CoAl5 (I4/mcm)

The starting structure is a calculated one, made by putting other elements into a structure from the Materials Project or the Crystallography Open Database and relaxing it with the learned potential PET-OMat.

The DFT code relaxed the cell in r2SCAN, with the DFT code's soft PAW datasets, plane waves to 500 eV, Gaussian smearing of 0.1 eV. A copy was also relaxed with PBEsol.

Computing times, on virtual CPUs of a shared AMD EPYC server
Method | k-points | One run
r2SCAN | 7×7×7 | 40 s on 1 CPU
PBEsol | 7×7×7 | 24 s on 1 CPU
r2SCAN+rVV10 | 7×7×7 | 28 s on 1 CPU
HSE06 | 7×7×7 | 46 s on 8 CPUs
PBEsol+DMFT (w2dynamics) | 6×6×6 | not given
One run is the wall time to compute the 12-atom cell from scratch, at fixed geometry with those k-points, plus any analysis of its bands, orbitals and charges, which differs between methods. DMFT's k-points and times are for primitive cells, which can have fewer atoms, and one run covers its bands and all the iterations of its loop.

The properties listed below are for a state with no moment on Co. The resistivity is only the part that phonons cause in a perfect, ordered crystal, by the Boltzmann equation with harmonic phonons and no thermal expansion. In tests, half of 74 compounds measured 1.1 to 2 times r2SCAN's value, or 1.2 to 2.1 times PBEsol's, in part from their defects. A quarter measured more, carbides often several times as much, and a few about a third less than was computed. The mean over directions is the inverse of the mean conductivity, and is near a polycrystal's value.

Tetragonal, I4/mcm (No. 140), with a = 6.224 Å, c = 9.474 Å
Al 4c (0, 0, 0), 16l (0.343, 0.157, 0.146)
Co 4a (0, 0, 1/4)

Formation energy (eV/atom): r2SCAN gives −0.240, PBEsol gives −0.271
Volume per atom (Å³): r2SCAN gives 15.29, PBEsol gives 15.24
Resistivity from phonons at 300 K (mean over directions), in μΩ cm: r2SCAN gives 39.5, PBEsol gives 33.5
Bulk modulus (GPa): PBEsol gives 108

It has no band gap in r2SCAN, and the states at the Fermi level are mainly Al p and Co d. It has none in HSE06 either. The force field MEAM has no result, as its cell changes shape by over a third as it relaxes. Dynamical mean-field theory (PBEsol+DMFT in w2dynamics; U = 7.3 eV and J = 0.88 eV on Co d) describes the paramagnet at 600 K. Such results depend on U and J. The paramagnet is a Fermi liquid. It has a mass enhancement of 1.1 and no large unscreened d moment.

At 0 K, r2SCAN finds no imaginary vibration in a supercell of 96 atoms.